Orthorhombic Er2Ni3Si5 from first principles

The starting structure is Materials Project mp-1188596.

VASP relaxed the atoms and the lattice in PBE, with PBE PAW potentials (Si, Ni_pv, Er_3), a 520 eV cutoff, Gaussian smearing of 0.1 eV and 5×5×5 k-points along the computed cell's own vectors. The spins are collinear and spin–orbit coupling is left out, so no moment has an orbital part. An atom's moment is the part within a sphere round it, so the atoms' moments needn't add up to the cell's.

Computing times, on virtual CPUs of a shared Intel Xeon server
Method | k-points | Work | Runs | Total CPU time
PBE (VASP) | 5×5×5 | 1 cell of 20 atoms, relaxed | 4 | 5.2 h
A total includes any relaxation, mostly from another method's geometry, and further runs for band edges, spin states, other properties or references, whose cells and meshes can differ.

The 4f electrons of Er are frozen in the core, as in Er³⁺, so no computed moment includes theirs. By Hund's rules the free ion has 9 μB, from spin and orbit together, and a crystal's field can lower that. The PBE formation energy is against the pure elements, each relaxed by the same method, and has no fitted corrections. In a test on known compounds, such values lay typically 0.05 eV per atom from measured enthalpies, and over 0.18 in one case of ten. It doesn't show whether the crystal is stable against other compounds.

The crystal is orthorhombic, Ibam (No. 72), with a = 9.571 Å, b = 11.063 Å, c = 5.611 Å. These and the sites are of the conventional cell, and the computed one has 20 atoms.

Element | Site | Position | Spin moment in PBE, without the 4f electrons of Er (μB)
Si | 4b | 0, 1/2, 1/4 | 0.00
Si | 8g | 0, 0.2330, 1/4 | 0.00
Si | 8j | 0.3468, 0.3931, 0 | 0.00
Ni | 4a | 0, 0, 1/4 | 0.00
Ni | 8j | 0.1132, 0.3653, 0 | 0.00
Er | 8j | 0.2642, 0.1316, 0 | 0.00

Property | Method and value
Net spin moment of the 20-atom cell, without the 4f electrons of Er | PBE gives 0.00 μB
Formation energy | PBE gives −0.784 eV/atom
Volume | PBE gives 14.85 Å³ per atom

In PBE the state given has no atom with a moment of 0.1 μB or more, and no gap or one of under 0.1 eV. Its spins started with sizes of 1.5 μB on Ni. The crystal was first relaxed from a start with parallel spins, and two other patterns of signs were then tried at that geometry. Both ended with much the same moments as the first. An order that wasn't tried may lie lower. The relaxation kept the symmetry of the atoms and their starting spins. Any distortions of under 0.02 Å were then averaged out.